PtIrNi2Al4 (Amm2)

PtIrNi2Al4 was derived from RhCoNi2Al4 (Amm2; itself made from NiAl by substitution) by replacing Rh by Pt, then replacing Co by Ir.

The geometry is from r2SCAN (VASP, 500 eV cutoff) under symmetry constraints. Values from the machine-learned potential MACE-MPA-0 follow a separate relaxation.

Computing times, on virtual CPUs of a shared Intel Xeon server
Method | k-points | One run
r2SCAN (VASP) | 13×7×7 | not given
r2SCAN (GPAW) | 13×7×7 | 6.2 min on 8 CPUs
TM (VASP) | 13×7×7 | not given
MACE-MPA-0 | n/a | under 1 s on 1 CPU
One run is the wall time to compute the 8-atom cell from scratch, at fixed geometry with those k-points, plus any analysis of its bands, orbitals and charges, which differs between methods.

The properties listed below are for a state with no moment on Ni. The density of states is a broadened average over interpolated bands, and can be 20% or more from the value at the Fermi level itself.

The crystal is orthorhombic (Amm2). Its primitive cell in extended XYZ format, in Å:
8
Lattice="2.939 0 0 0 2.9452 5.9483 0 -2.9452 5.9483" pbc="T T T"
Al 1.469 -1.449 4.476
Al 1.469 1.449 4.476
Al 1.469 -1.609 7.416
Al 1.469 1.609 7.416
Ir 0 0 5.993
Ni 0 0 11.81
Ni 0 0 3.047
Pt 0 0 8.901

Method | Formation energy (eV/atom) | Volume per atom (Å³) | Bulk modulus (GPa) | Density of states at E_F (states/eV per atom)
r2SCAN | −0.853 | 12.87 | n/a | 0.34
MACE-MPA-0 | −0.788 | 13.16 | 192 | n/a

It has no band gap in r2SCAN.

At 0 K, MACE-MPA-0 finds no imaginary vibration in a supercell of 16 atoms.